Crystal record: Fe2Ir2O7 (Fd-3m)

The starting structure is that of Ru2Cd2O7 (I41/amd), with Cd replaced by Fe, and Ru replaced by Ir.

Method
VASP relaxed the atoms and the lattice in PBE+U, with PBE PAW potentials (O, Fe_pv, Ir), a 520 eV cutoff, Gaussian smearing of 0.05 eV, U = 5.3 eV on Fe d and 5×5×5 k-points along the computed cell's own vectors. r2SCAN was run once at that geometry, with no U, from the same starting spins. The spins are collinear and spin–orbit coupling is left out, so no moment has an orbital part. An atom's moment is the part within a sphere round it, so the atoms' moments needn't add up to the cell's. In a test, such moments on V to Ni lay typically 0.2 to 0.4 μB from measured ordered moments. In a test, a search of spin orders like the one below ended with antiparallel spins for three in four known antiferromagnets, and with parallel ones for seven in eight ferromagnets.

Computing times, on virtual CPUs of a shared Intel Xeon server
Method | k-points | Work | Runs | Total CPU time
PBE+U (VASP) | 5×5×5 | 1 cell of 22 atoms, relaxed | 5 | 4.5 h
r2SCAN (VASP) | 5×5×5 | 1 cell of 22 atoms, fixed geometry | 1 | 37 min
A total includes any relaxation, mostly from another method's geometry, and further runs for band edges, spin states, other properties or references, whose cells and meshes can differ.

In a metal, r2SCAN tends to overstate moments. The PBE+U formation energy is against the pure elements, each relaxed by the same method but with no U on Fe. It includes the fitted corrections of Wang et al. (2021) that the Materials Project uses: −0.687 eV for each O and −2.256 eV for each Fe. In a test on known compounds, such values lay typically 0.05 eV per atom from measured enthalpies, and over 0.18 in one case of ten. It doesn't show whether the crystal is stable against other compounds.

Structure
The crystal is cubic (Fd-3m). Its 22-atom cell in POSCAR format:
Fe2Ir2O7
1.0
-3.4764 3.4764 4.9163
3.4764 -3.4764 4.9163
3.4764 3.4764 -4.9163
O Fe Ir
14 4 4
Direct
0.472 0.972 0.5
0.722 0.278 0
0.278 0.722 0
0.722 0.722 0
0.722 0.722 0.444
0.278 0.278 0.556
0.028 0.528 0.056
0.028 0.972 0.5
0.472 0.528 0.5
0.472 0.972 0.944
0.278 0.278 0
0.028 0.528 0.5
0 0 0
0.75 0.25 0.5
0.875 0.125 0.75
0.875 0.125 0.25
0.375 0.125 0.25
0.875 0.625 0.75
0.375 0.625 0.75
0.375 0.625 0.25
0.875 0.625 0.25
0.375 0.125 0.75

Spin moments in μB, in the same order of atoms:
PBE+U: 0.04 0.04 0.04 0.04 0.04 0.04 0.04 0.04 0.04 0.04 0.04 0.04 0.26 0.26 4.22 4.22 4.22 4.22 −0.53 −0.53 −0.53 −0.53
r2SCAN: 0.19 0.19 0.19 0.19 0.19 0.19 0.19 0.19 0.19 0.19 0.19 0.19 0.32 0.32 4.07 4.07 4.07 4.07 0.48 0.48 0.48 0.48

Results
Net spin moment of the 22-atom cell: PBE+U gives 16.00 μB, r2SCAN gives 21.80 μB
Formation energy: PBE+U gives −1.276 eV/atom
Volume: PBE+U gives 10.80 Å³ per atom

In PBE+U the state given has antiparallel spins that don't cancel, and no gap or one of under 0.1 eV. Its spins started with sizes of 5 μB on Fe and 1 μB on Ir. The crystal was first relaxed from a start with parallel spins, and two other patterns of signs were then tried at that geometry. The first state is the one given. The nearest other had antiparallel spins that cancel, and lay 2 meV per atom of Fe or Ir above it. So small a difference leaves the true order open. The relaxation kept the symmetry of the atoms and their starting spins. Any distortions of under 0.02 Å were then averaged out. The crystal started in the space group I41/amd and ended in Fd-3m. r2SCAN reached another spin state than PBE+U did.